Crystal record: GaBAl10N12 (P1)

This crystal was derived from GaAl5N6 (Cm; itself made from AlN by substitution) by replacing 50% of the Ga by B in an ordered pattern.

We optimised the atoms and lattice with plane-wave PBE in VASP. We then ran the hybrid PBE0 (VASP) on the result.

Computing times, on virtual CPUs of a shared server
Method | k-points | One run
PBE (VASP) | 4×4×3 | 4 min on 2 CPUs
r2SCAN (VASP) | 4×4×3 | 4.4 min on 4 CPUs
PBE0 (VASP) | 2×2×2 | 10 min on 6 CPUs
One run is the wall time to compute the 24-atom cell from scratch, at fixed geometry with those k-points, plus any analysis of its bands, orbitals and charges, which differs between methods.

Property | Method and value
Band gap (eV) | PBE gives 3.65, PBE0 gives 5.77
Formation energy (eV/atom) | PBE gives −1.244
Volume per atom (Å³) | PBE gives 10.29

In PBE the gap is direct in this ordered cell; the valence edge is mainly N p.

At 0 K, the machine-learned potential PET-MAD-S 1.6+D3(BJ) finds no imaginary vibration at the zone centre. Its PBE energy of mixing from GaAl5N6 and BAl5N6 in the Cm structure is +12 meV/atom.

The crystal is triclinic (P1). Its primitive cell in fractional coordinates:
a, b, c = 5.856, 6.195, 7.925 Å; α, β, γ = 66.98°, 96.9°, 74.6°
N 0.3577 0.6714 0.4795
N 0.3679 0.1625 0.4936
N 0.1166 0.3334 0.7759
N 0.1549 0.83 0.7599
N 0.0349 0.6621 0.1589
N 0.0146 0.1856 0.1209
N 0.8121 0.3318 0.4264
N 0.8063 0.8362 0.4276
N 0.7109 0.1942 0.8224
N 0.7187 0.6243 0.8248
N 0.4789 0.8351 0.0895
N 0.47 0.332 0.0999
Al 0.1048 0.6636 0.6133
Al 0.1077 0.1677 0.6175
Al 0.56 0.3382 0.5557
Al 0.5569 0.825 0.5607
Al 0.7766 0.6678 0.278
Al 0.7765 0.1688 0.2712
Al 0.2177 0.8423 0.213
Al 0.2162 0.3312 0.2229
Al 0.4407 0.1737 0.9448
Al 0.4543 0.656 0.9461
B 0.8935 0.3347 0.888
Ga 0.8916 0.8326 0.8899